Crystal record: Ti3Ru4Ge4 (Immm)

This crystal was derived from Hf3Ni4Ge4 (Immm) by replacing Ni by Ru, then replacing Hf by Ti.

How was it computed?
VASP relaxed the cell in r2SCAN, with PBE PAW potentials (Ti_sv, Ge_d, Ru_pv), a 500 eV cutoff, Gaussian smearing of 0.1 eV. That geometry also served for EV93 (VASP). A copy was also relaxed with PBEsol (VASP) and the machine-learned potential PET-OMAD-S.

Computing times, on virtual CPUs of a shared Intel Xeon server
Method | k-points | One run
r2SCAN (VASP) | 8×8×8 | 4.5 min on 16 CPUs
PBEsol (VASP) | 8×8×8 | 2.3 min on 8 CPUs
EV93 (VASP) | 8×8×8 | 9.8 min on 2 CPUs
PET-OMAD-S | n/a | under 1 s on 1 CPU
One run is the wall time to compute the 11-atom cell from scratch, at fixed geometry with those k-points, plus any analysis of its bands, orbitals and charges, which differs between methods.

A machine-learned potential finds that this structure, once disturbed, distorts and gains at least 18 meV per atom. EV93 is Engel and Vosko's GGA, whose exchange was fitted to atoms' potentials and not to energies. The density of states is a broadened average over interpolated bands, and can be 20% or more from the value at the Fermi level itself.

Where are the atoms?
The crystal is orthorhombic (Immm). Its primitive cell in POSCAR format:
Ti3Ru4Ge4
1.0
-3.7974 0 0
0 6.9178 0
1.8987 -3.4589 -6.4804
Ru Ge Ti
4 4 3
Direct
0.6728 0.9716 0.3455
0.3272 0.0284 0.6545
0.6728 0.3739 0.3455
0.3272 0.6261 0.6545
0.5 0.6899 0
0.5 0.3101 0
0.7804 0.7804 0.5608
0.2196 0.2196 0.4392
0 0 0
0.1252 0.6252 0.2504
0.8748 0.3748 0.7496

What does the calculation predict?
Property | r2SCAN | PBEsol | PET-OMAD-S | EV93
Formation energy (eV/atom) | −0.444 | −0.423 | −0.454 | n/a
Volume per atom (Å³) | 15.48 | 15.24 | 15.18 | n/a
Bulk modulus (GPa) | n/a | n/a | 184 | n/a
Density of states within 0.4 eV of E_F (states/eV per atom) | 0.73 | 0.82 | n/a | 0.80

It has no band gap in r2SCAN, and the states at the Fermi level are mainly Ru d and Ti d.

What is known of its stability?
At 0 K, PET-OMAD-S finds no imaginary vibration in a supercell of 44 atoms.